Relaxed structures: BaSnF4

One point defect at a time was put into BaSnF4: F vacancy (next to 4 Ba); F vacancy (next to 1 Sn); Sn vacancy. The perfect cell has 24 atoms. Its lattice was held, and the atoms relaxed.

BaSnF4 (P4/nmm), relaxed in r2SCAN+D3(BJ) (VASP):
{"group": "P4/nmm", "origin": 2, "cell": {"a": 4.32, "c": 10.807}, "sites": [["Ba", "2c", 0.25, 0.25, 0.6365], ["F", "2b", 0.25, 0.75, 0.5], ["F", "2c", 0.25, 0.25, 0.3116], ["F", "4f", 0.25, 0.75, 0.1806], ["Sn", "2c", 0.25, 0.25, 0.1189]]}

BaSnF4 (P4/nmm), relaxed in vdW-DF-cx (SIESTA):
{"group": "P4/nmm", "origin": 2, "cell": {"a": 4.415, "c": 10.629}, "sites": [["Ba", "2c", 0.25, 0.25, 0.3644], ["F", "2b", 0.25, 0.75, 0.5], ["F", "2c", 0.25, 0.25, 0.6841], ["F", "4f", 0.25, 0.75, 0.1781], ["Sn", "2c", 0.25, 0.25, 0.8838]]}

A neutral F vacancy (next to 4 Ba) in BaSnF4 (P4/nmm), 24-atom cell, spin-polarized, relaxed in r2SCAN+D3(BJ) (VASP):
23
Lattice="-4.3203 4.3203 0 4.3203 4.3203 0 0 -4.3203 -10.8065" pbc="T T T"
Sn 0.037 2.357 -9.679
Sn 0.041 -2.241 -9.467
F 3.389 -0.041 -9.34
F -2.043 1.957 -8.77
F 2.341 2.31 -8.691
F 0.12 -0.203 -8.497
F 0.109 2.674 -7.489
F 0.123 -2.793 -7.349
Ba 2.192 0.032 -6.969
Ba -2.016 0.028 -6.928
F 0.064 0.063 -5.406
F -2.079 2.241 -5.406
F 2.202 2.202 -5.406
Ba 0.028 6.625 -3.884
Ba 0.033 2.192 -3.843
F 1.528 4.443 -3.463
F -1.646 4.429 -3.322
F -0.202 0.119 -2.315
F 2.31 2.34 -2.121
F -2.363 2.277 -2.042
F -0.041 3.388 -1.472
Sn 2.08 4.361 -1.345
Sn -1.963 4.357 -1.132

A neutral F vacancy (next to 4 Ba) in BaSnF4 (P4/nmm), 24-atom cell, spin-polarized, relaxed in rev-vdW-DF2 (VASP):
23
Lattice="-4.3839 4.3839 0 4.3839 4.3839 0 0 -4.3839 -10.7568" pbc="T T T"
Sn 0.044 2.424 -9.592
Sn 0.058 -2.295 -9.386
F 3.295 -0.057 -9.428
F -2.036 1.936 -8.706
F 2.372 2.363 -8.639
F 0.133 -0.209 -8.438
F 0.102 2.854 -7.403
F -4.268 1.494 -7.238
Ba -2.042 0.028 -6.855
Ba 2.237 0.037 -6.934
F 0.082 0.081 -5.381
F 2.228 2.228 -5.381
F -2.093 2.291 -5.381
Ba 0.028 6.726 -3.907
Ba 0.037 2.236 -3.828
F 1.494 4.5 -3.524
F -1.53 4.486 -3.359
F -0.209 0.133 -2.324
F -2.448 2.347 -2.056
F 2.364 2.372 -2.123
Sn 2.089 4.441 -1.376
F -0.056 3.295 -1.334
Sn -1.96 4.427 -1.17

A neutral F vacancy (next to 4 Ba) in BaSnF4 (P4/nmm), 24-atom cell, spin-polarized, relaxed in vdW-DF-cx (SIESTA):
23
Lattice="-4.4146 4.4146 0 4.4146 4.4146 0 0 -4.4146 -10.6286" pbc="T T T"
Sn 0.077 2.464 -9.596
F 3.203 -0.092 -9.519
Sn 0.109 -2.356 -9.302
F -2.023 1.953 -8.591
F 2.396 2.36 -8.611
F 0.129 -0.219 -8.433
F 0.126 2.953 -7.406
F -4.309 1.494 -7.08
Ba 2.252 0.025 -6.914
Ba -2.048 0.016 -6.774
F 0.094 0.093 -5.317
F 2.219 2.219 -5.317
F -2.075 2.339 -5.317
Ba 0.016 6.78 -3.86
Ba 0.025 2.252 -3.72
F 1.495 4.52 -3.554
F -1.461 4.541 -3.228
F -0.218 0.129 -2.201
F -2.461 2.391 -2.043
F 2.361 2.396 -2.023
Sn 2.059 4.523 -1.332
F -0.092 3.203 -1.115
Sn -1.951 4.491 -1.038

A neutral F vacancy (next to 1 Sn) in BaSnF4 (P4/nmm), 24-atom cell, spin-polarized, relaxed in r2SCAN+D3(BJ) (VASP):
{"group": "I4mm", "cell": {"a": 6.11, "c": 21.613}, "sites": [["Ba", "2a", 0, 0, 0.4332], ["Ba", "2a", 0, 0, 0.9279], ["Ba", "4b", 0, 0.5, 0.0705], ["F", "2a", 0, 0, 0.5915], ["F", "4b", 0, 0.5, 0.4041], ["F", "8c", 0.2318, 0.2318, 0.1543], ["F", "8c", 0.2443, 0.2443, 0.0025], ["F", "8c", 0.2446, 0.2446, 0.8407], ["Sn", "2a", 0, 0, 0.2168], ["Sn", "2a", 0, 0, 0.6865], ["Sn", "4b", 0, 0.5, 0.3064]]}

A neutral F vacancy (next to 1 Sn) in BaSnF4 (P4/nmm), 24-atom cell, spin-polarized, relaxed in rev-vdW-DF2 (VASP):
{"group": "I4mm", "cell": {"a": 6.2, "c": 21.514}, "sites": [["Ba", "2a", 0, 0, 0.4337], ["Ba", "2a", 0, 0, 0.9283], ["Ba", "4b", 0, 0.5, 0.0692], ["F", "2a", 0, 0, 0.5923], ["F", "4b", 0, 0.5, 0.4065], ["F", "8c", 0.2261, 0.2261, 0.1531], ["F", "8c", 0.2438, 0.2438, 0.0026], ["F", "8c", 0.2481, 0.2481, 0.8413], ["Sn", "2a", 0, 0, 0.2107], ["Sn", "2a", 0, 0, 0.689], ["Sn", "4b", 0, 0.5, 0.3075]]}

A neutral F vacancy (next to 1 Sn) in BaSnF4 (P4/nmm), 24-atom cell, spin-polarized, relaxed in vdW-DF-cx (SIESTA):
{"group": "I4mm", "cell": {"a": 6.243, "c": 21.257}, "sites": [["Ba", "2a", 0, 0, 0.4341], ["Ba", "2a", 0, 0, 0.9273], ["Ba", "4b", 0, 0.5, 0.0699], ["F", "2a", 0, 0, 0.5882], ["F", "4b", 0, 0.5, 0.4063], ["F", "8c", 0.2333, 0.2333, 0.1551], ["F", "8c", 0.2428, 0.2428, 0.0027], ["F", "8c", 0.246, 0.246, 0.8399], ["Sn", "2a", 0, 0, 0.2182], ["Sn", "2a", 0, 0, 0.6871], ["Sn", "4b", 0, 0.5, 0.3051]]}

A neutral Sn vacancy in BaSnF4 (P4/nmm), 24-atom cell, relaxed in r2SCAN+D3(BJ) (VASP):
23
Lattice="-4.3203 4.3203 0 4.3203 4.3203 0 0 -4.3203 -10.8065" pbc="T T T"
F 1.768 1.987 -9.474
F -0.099 4.126 -9.544
Sn -0.195 2.167 -9.423
F -0.298 0.242 -8.977
F -2.131 2.288 -9.036
F 0.012 2.473 -7.448
F -0.1 -2.538 -7.15
Ba 2.182 0.141 -7.101
Ba -2.396 0.173 -7.031
F -0.065 0.12 -5.624
F 2.004 2.25 -5.565
F -2.159 2.271 -5.438
F -0.131 4.284 -5.265
Ba -0.12 6.597 -4.244
Ba -0.001 2.136 -3.976
F 2.043 3.887 -3.237
F -1.987 5.068 -2.932
F -2.33 2.14 -2.186
F -0.072 0.121 -2.026
F -0.085 3.589 -1.638
Sn 2.217 4.428 -1.247
Sn -2.077 4.132 -1.084
F -0.489 6.227 -0.564

A neutral Sn vacancy in BaSnF4 (P4/nmm), 24-atom cell, relaxed in rev-vdW-DF2 (VASP):
23
Lattice="-4.3839 4.3839 0 4.3839 4.3839 0 0 -4.3839 -10.7568" pbc="T T T"
F 0.11 4.15 -9.555
F 1.721 1.781 -9.549
Sn -0.221 2.202 -9.391
F -0.551 0.274 -8.981
F -2.14 2.54 -8.939
F 0.097 2.486 -7.415
F -0.115 -2.626 -7.151
Ba 2.229 0.18 -6.991
Ba -2.456 0.212 -6.94
F -0.061 0.134 -5.572
F 2.055 2.317 -5.527
F -2.192 2.332 -5.396
F -0.118 4.37 -5.201
Ba -0.122 6.72 -4.185
Ba 0.017 2.186 -3.938
F 2.098 3.877 -3.228
F -1.988 5.114 -2.976
F -2.373 2.141 -2.196
F -0.046 0.137 -2.041
F -0.052 3.622 -1.581
Sn 2.278 4.469 -1.221
Sn -2.101 4.179 -1.092
F -0.642 6.369 -0.59

A neutral Sn vacancy in BaSnF4 (P4/nmm), 24-atom cell, relaxed in vdW-DF-cx (SIESTA):
23
Lattice="-4.4146 4.4146 0 4.4146 4.4146 0 0 -4.4146 -10.6286" pbc="T T T"
F 1.745 1.964 -9.494
F -0.069 4.219 -9.471
Sn -0.241 2.229 -9.306
F -0.421 0.268 -8.885
F -2.196 2.434 -8.852
F 0.067 2.55 -7.322
F -0.099 -2.638 -7.038
Ba 2.277 0.158 -6.896
Ba -2.45 0.209 -6.845
F -0.05 0.133 -5.508
F 2.068 2.318 -5.474
F -2.19 2.345 -5.321
F -0.088 4.386 -5.133
Ba -0.117 6.758 -4.129
Ba 0.025 2.192 -3.86
F 2.136 3.896 -3.194
F -2.017 5.093 -2.994
F -2.385 2.159 -2.157
F -0.028 0.137 -1.976
F -0.034 3.648 -1.52
Sn 2.282 4.49 -1.152
Sn -2.139 4.206 -1.054
F -0.683 6.429 -0.651
